Relaxed structures: WSe2

Biaxial strain was applied to WSe2 in the (0001) plane. Positive strain is tensile. The atoms and the rest of the lattice relaxed, so that the only stress is the imposed one.

WSe2 (R3m), relaxed in rev-vdW-DF2 (Quantum ESPRESSO):
{"group": "R3m", "cell": {"a": 3.301, "c": 19.649}, "sites": [["Se", "3a", 0, 0, 0.248], ["Se", "3a", 0, 0, 0.4187], ["W", "3a", 0, 0, 0]]}

WSe2 (R3m), relaxed in vdW-DF2 (VASP):
{"group": "R3m", "cell": {"a": 3.443, "c": 20.564}, "sites": [["Se", "3a", 0, 0, 0.2506], ["Se", "3a", 0, 0, 0.4161], ["W", "3a", 0, 0, 0]]}

WSe2 (R3m), relaxed in HSE06+D3(BJ) (VASP):
{"group": "R3m", "cell": {"a": 3.239, "c": 18.73}, "sites": [["Se", "3a", 0, 0, 0.5778], ["Se", "3a", 0, 0, 0.7555], ["W", "3a", 0, 0, 0]]}

WSe2 (R3m), relaxed in optB88-vdW (SIESTA):
{"group": "R3m", "cell": {"a": 3.358, "c": 19.832}, "sites": [["Se", "3a", 0, 0, 0.5808], ["Se", "3a", 0, 0, 0.7525], ["W", "3a", 0, 0, 0]]}

WSe2 (R3m), -0.5% biaxial strain in the (0001) plane, relaxed in rev-vdW-DF2 (Quantum ESPRESSO):
{"group": "R3m", "cell": {"a": 3.285, "c": 19.703}, "sites": [["Se", "3a", 0, 0, 0.2479], ["Se", "3a", 0, 0, 0.4188], ["W", "3a", 0, 0, 0]]}

WSe2 (R3m), -0.5% biaxial strain in the (0001) plane, relaxed in vdW-DF2 (VASP):
{"group": "R3m", "cell": {"a": 3.426, "c": 20.626}, "sites": [["Se", "3a", 0, 0, 0.5839], ["Se", "3a", 0, 0, 0.7494], ["W", "3a", 0, 0, 0]]}

WSe2 (R3m), -0.5% biaxial strain in the (0001) plane, relaxed in LDA (GPAW):
{"group": "R3m", "cell": {"a": 3.236, "c": 19.272}, "sites": [["Se", "3a", 0, 0, 0.58], ["Se", "3a", 0, 0, 0.7533], ["W", "3a", 0, 0, 0]]}

WSe2 (R3m), -0.5% biaxial strain in the (0001) plane, relaxed in r2SCAN+D3(BJ) (VASP):
{"group": "R3m", "cell": {"a": 3.285, "c": 19.671}, "sites": [["Se", "3a", 0, 0, 0.2485], ["Se", "3a", 0, 0, 0.4183], ["W", "3a", 0, 0, 0]]}

WSe2 (R3m), -0.5% biaxial strain in the (0001) plane, relaxed in HSE06+D3(BJ) (VASP):
{"group": "R3m", "cell": {"a": 3.223, "c": 18.78}, "sites": [["Se", "3a", 0, 0, 0.5777], ["Se", "3a", 0, 0, 0.7555], ["W", "3a", 0, 0, 0]]}

WSe2 (R3m), -0.5% biaxial strain in the (0001) plane, relaxed in optB88-vdW (SIESTA):
{"group": "R3m", "cell": {"a": 3.341, "c": 19.889}, "sites": [["Se", "3a", 0, 0, 0.5808], ["Se", "3a", 0, 0, 0.7525], ["W", "3a", 0, 0, 0]]}

WSe2 (R3m), +0.5% biaxial strain in the (0001) plane, relaxed in rev-vdW-DF2 (Quantum ESPRESSO):
{"group": "R3m", "cell": {"a": 3.318, "c": 19.576}, "sites": [["Se", "3a", 0, 0, 0.5813], ["Se", "3a", 0, 0, 0.752], ["W", "3a", 0, 0, 0]]}

WSe2 (R3m), +0.5% biaxial strain in the (0001) plane, relaxed in vdW-DF2 (VASP):
{"group": "R3m", "cell": {"a": 3.46, "c": 20.499}, "sites": [["Se", "3a", 0, 0, 0.2506], ["Se", "3a", 0, 0, 0.4161], ["W", "3a", 0, 0, 0]]}

WSe2 (R3m), +0.5% biaxial strain in the (0001) plane, relaxed in LDA (GPAW):
{"group": "R3m", "cell": {"a": 3.268, "c": 19.135}, "sites": [["Se", "3a", 0, 0, 0.2468], ["Se", "3a", 0, 0, 0.42], ["W", "3a", 0, 0, 0]]}

WSe2 (R3m), +0.5% biaxial strain in the (0001) plane, relaxed in r2SCAN+D3(BJ) (VASP):
{"group": "R3m", "cell": {"a": 3.318, "c": 19.56}, "sites": [["Se", "3a", 0, 0, 0.2486], ["Se", "3a", 0, 0, 0.4181], ["W", "3a", 0, 0, 0]]}

WSe2 (R3m), +0.5% biaxial strain in the (0001) plane, relaxed in HSE06+D3(BJ) (VASP):
{"group": "R3m", "cell": {"a": 3.255, "c": 18.677}, "sites": [["Se", "3a", 0, 0, 0.5779], ["Se", "3a", 0, 0, 0.7554], ["W", "3a", 0, 0, 0]]}

WSe2 (R3m), +0.5% biaxial strain in the (0001) plane, relaxed in optB88-vdW (SIESTA):
{"group": "R3m", "cell": {"a": 3.375, "c": 19.77}, "sites": [["Se", "3a", 0, 0, 0.5808], ["Se", "3a", 0, 0, 0.7525], ["W", "3a", 0, 0, 0]]}

WSe2 (R3m), +1% biaxial strain in the (0001) plane, relaxed in rev-vdW-DF2 (Quantum ESPRESSO):
{"group": "R3m", "cell": {"a": 3.334, "c": 19.514}, "sites": [["Se", "3a", 0, 0, 0.5813], ["Se", "3a", 0, 0, 0.7519], ["W", "3a", 0, 0, 0]]}

WSe2 (R3m), +1% biaxial strain in the (0001) plane, relaxed in vdW-DF2 (VASP):
{"group": "R3m", "cell": {"a": 3.478, "c": 20.439}, "sites": [["Se", "3a", 0, 0, 0.5839], ["Se", "3a", 0, 0, 0.7493], ["W", "3a", 0, 0, 0]]}

WSe2 (R3m), +1% biaxial strain in the (0001) plane, relaxed in LDA (GPAW):
{"group": "R3m", "cell": {"a": 3.284, "c": 19.065}, "sites": [["Se", "3a", 0, 0, 0.5801], ["Se", "3a", 0, 0, 0.7532], ["W", "3a", 0, 0, 0]]}

WSe2 (R3m), +1% biaxial strain in the (0001) plane, relaxed in r2SCAN+D3(BJ) (VASP):
{"group": "R3m", "cell": {"a": 3.335, "c": 19.508}, "sites": [["Se", "3a", 0, 0, 0.2487], ["Se", "3a", 0, 0, 0.418], ["W", "3a", 0, 0, 0]]}

WSe2 (R3m), +1% biaxial strain in the (0001) plane, relaxed in HSE06+D3(BJ) (VASP):
{"group": "R3m", "cell": {"a": 3.272, "c": 18.63}, "sites": [["Se", "3a", 0, 0, 0.578], ["Se", "3a", 0, 0, 0.7553], ["W", "3a", 0, 0, 0]]}

WSe2 (R3m), +1% biaxial strain in the (0001) plane, relaxed in optB88-vdW (SIESTA):
{"group": "R3m", "cell": {"a": 3.392, "c": 19.719}, "sites": [["Se", "3a", 0, 0, 0.5809], ["Se", "3a", 0, 0, 0.7524], ["W", "3a", 0, 0, 0]]}

WSe2 (R3m), +1% biaxial strain in the (0001) plane, other dimensions held, relaxed in rev-vdW-DF2 (Quantum ESPRESSO):
{"group": "R3m", "cell": {"a": 3.334, "c": 19.644}, "sites": [["Se", "3a", 0, 0, 0.5819], ["Se", "3a", 0, 0, 0.7514], ["W", "3a", 0, 0, 0]]}

WSe2 (R3m), +1% biaxial strain in the (0001) plane, other dimensions held, relaxed in vdW-DF2 (VASP):
{"group": "R3m", "cell": {"a": 3.478, "c": 20.56}, "sites": [["Se", "3a", 0, 0, 0.5844], ["Se", "3a", 0, 0, 0.7489], ["W", "3a", 0, 0, 0]]}

WSe2 (R3m), +1% biaxial strain in the (0001) plane, other dimensions held, relaxed in LDA (GPAW):
{"group": "R3m", "cell": {"a": 3.284, "c": 19.203}, "sites": [["Se", "3a", 0, 0, 0.5806], ["Se", "3a", 0, 0, 0.7526], ["W", "3a", 0, 0, 0]]}

WSe2 (R3m), +1% biaxial strain in the (0001) plane, other dimensions held, relaxed in r2SCAN+D3(BJ) (VASP):
{"group": "R3m", "cell": {"a": 3.335, "c": 19.615}, "sites": [["Se", "3a", 0, 0, 0.2491], ["Se", "3a", 0, 0, 0.4176], ["W", "3a", 0, 0, 0]]}

WSe2 (R3m), +1% biaxial strain in the (0001) plane, other dimensions held, relaxed in HSE06+D3(BJ) (VASP):
{"group": "R3m", "cell": {"a": 3.272, "c": 18.734}, "sites": [["Se", "3a", 0, 0, 0.5784], ["Se", "3a", 0, 0, 0.7549], ["W", "3a", 0, 0, 0]]}

WSe2 (R3m), +1% biaxial strain in the (0001) plane, other dimensions held, relaxed in optB88-vdW (SIESTA):
{"group": "R3m", "cell": {"a": 3.392, "c": 19.828}, "sites": [["Se", "3a", 0, 0, 0.5813], ["Se", "3a", 0, 0, 0.752], ["W", "3a", 0, 0, 0]]}
